InGa4N3Bi2 (R3m)

InGa4N3Bi2 was built from InGa4As3Sb2 (R3m; itself made from GaAs by substitution) by replacing Sb by Bi, then replacing As by N.

Method
VASP relaxed the cell in r2SCAN, with PBE PAW potentials (N, Ga_d, In_d, Bi_d), a 520 eV cutoff, Gaussian smearing of 0.1 eV. A copy was also relaxed with the machine-learned potential MACE-MPA-0.

Computing times, on virtual CPUs of a shared AMD EPYC server
Method | k-points | One run
r2SCAN (VASP) | 10×10×10 | 3.5 min on 12 CPUs
MACE-MPA-0 | n/a | under 1 s on 1 CPU
One run is the wall time to compute the 10-atom cell from scratch, at fixed geometry with those k-points, plus any analysis of its bands, orbitals and charges, which differs between methods.

An atom moved by 1.6 Å as the cell relaxed, so its bonds may not be those that it was built with. The cell's proportions changed by 42% as it relaxed. A machine-learned potential finds that this structure, once disturbed, distorts and gains at least 54 meV per atom. The density of states is a broadened average over interpolated bands, and can be 20% or more from the value at the Fermi level itself.

Structure
The crystal is trigonal (R3m). Its primitive cell in JSON:
{"lattice_angstrom": [[-3.3202, 0.0, 0.0], [1.6601, -2.8754, 0.0], [1.6601, 0.9585, 19.4491]], "species": ["Ga", "Ga", "Ga", "Ga", "N", "N", "N", "In", "Bi", "Bi"], "fractional": [[0.9889, 0.9944, 0.9833], [0.13, 0.565, 0.6949], [0.3746, 0.1873, 0.5619], [0.8495, 0.4247, 0.2742], [0.0622, 0.5311, 0.5932], [0.3088, 0.1544, 0.4632], [0.5379, 0.769, 0.3069], [0.6125, 0.8063, 0.4188], [0.8826, 0.9413, 0.8239], [0.7531, 0.3765, 0.1296]]}

Properties
Method | Formation energy (eV/atom) | Volume per atom (Å³) | Density of states at E_F (states/eV per atom)
r2SCAN | −0.040 | 18.57 | 0.27
MACE-MPA-0 | −0.033 | 19.37 | n/a

It has no band gap in r2SCAN, and the states at the Fermi level are mainly Bi p and Ga p.

Stability
At 0 K, MACE-MPA-0 finds it unstable, with imaginary vibration in a supercell of 40 atoms (down to 65i cm⁻¹).